Relaxed structures: InGaSSe

In InGaSSe, one In atom in 8 was replaced by Mg, Cd or Hg. All runs used one cell of 32 atoms, in which the atoms and the lattice relaxed.

Mg substituting for In in InGaSSe (P-6m2), 1 in 8, spin-polarized, relaxed in PBE+D3(BJ) (GPAW):
{"group": "P3m1", "cell": {"a": 7.626, "c": 15.875}, "sites": [["Ga", "1b", "1/3", "2/3", 0.0779], ["Ga", "1b", "1/3", "2/3", 0.9223], ["Ga", "3d", 0.3336, 0.1668, 0.923], ["Ga", "3d", 0.3336, 0.1668, 0.0785], ["In", "1a", 0, 0, 0.5781], ["In", "3d", 0.5017, 0.0034, 0.5885], ["In", "3d", 0.5018, 0.0036, 0.4138], ["Mg", "1a", 0, 0, 0.4007], ["S", "1a", 0, 0, 0.1401], ["S", "1a", 0, 0, 0.8613], ["S", "3d", 0.0006, 0.5003, 0.1401], ["S", "3d", 0.5002, 0.0004, 0.8607], ["Se", "1b", "1/3", "2/3", 0.3277], ["Se", "1b", "1/3", "2/3", 0.6746], ["Se", "3d", 0.3274, 0.1637, 0.6754], ["Se", "3d", 0.3343, 0.1671, 0.3257]]}

Cd substituting for In in InGaSSe (P-6m2), 1 in 8, relaxed in PBE+D3(BJ) (GPAW):
{"group": "P3m1", "cell": {"a": 7.604, "c": 15.988}, "sites": [["Cd", "1a", 0, 0, 0.417], ["Ga", "1b", "1/3", "2/3", 0.0769], ["Ga", "1b", "1/3", "2/3", 0.9227], ["Ga", "3d", 0.3335, 0.1667, 0.0772], ["Ga", "3d", 0.3335, 0.1667, 0.9229], ["In", "1a", 0, 0, 0.5856], ["In", "3d", 0.5022, 0.0044, 0.5866], ["In", "3d", 0.5029, 0.0058, 0.4129], ["S", "1a", 0, 0, 0.1389], ["S", "1a", 0, 0, 0.8611], ["S", "3d", 0, 0.5, 0.8608], ["S", "3d", 0.0004, 0.5002, 0.139], ["Se", "1b", "1/3", "2/3", 0.3278], ["Se", "1b", "1/3", "2/3", 0.6718], ["Se", "3d", 0.3318, 0.1659, 0.324], ["Se", "3d", 0.3331, 0.1665, 0.676]]}

Hg substituting for In in InGaSSe (P-6m2), 1 in 8, relaxed in PBE+D3(BJ) (GPAW):
{"group": "P3m1", "cell": {"a": 7.604, "c": 15.995}, "sites": [["Ga", "1b", "1/3", "2/3", 0.0772], ["Ga", "1b", "1/3", "2/3", 0.923], ["Ga", "3d", 0.3335, 0.1667, 0.923], ["Ga", "3d", 0.3336, 0.1668, 0.0772], ["Hg", "1a", 0, 0, 0.428], ["In", "1a", 0, 0, 0.5938], ["In", "3d", 0.502, 0.004, 0.5839], ["In", "3d", 0.5036, 0.0073, 0.4101], ["S", "1a", 0, 0, 0.1387], ["S", "1a", 0, 0, 0.8611], ["S", "3d", 0.0001, 0.5001, 0.1391], ["S", "3d", 0.0003, 0.5001, 0.861], ["Se", "1b", "1/3", "2/3", 0.3266], ["Se", "1b", "1/3", "2/3", 0.6697], ["Se", "3d", 0.3261, 0.1631, 0.3232], ["Se", "3d", 0.34, 0.17, 0.6764]]}
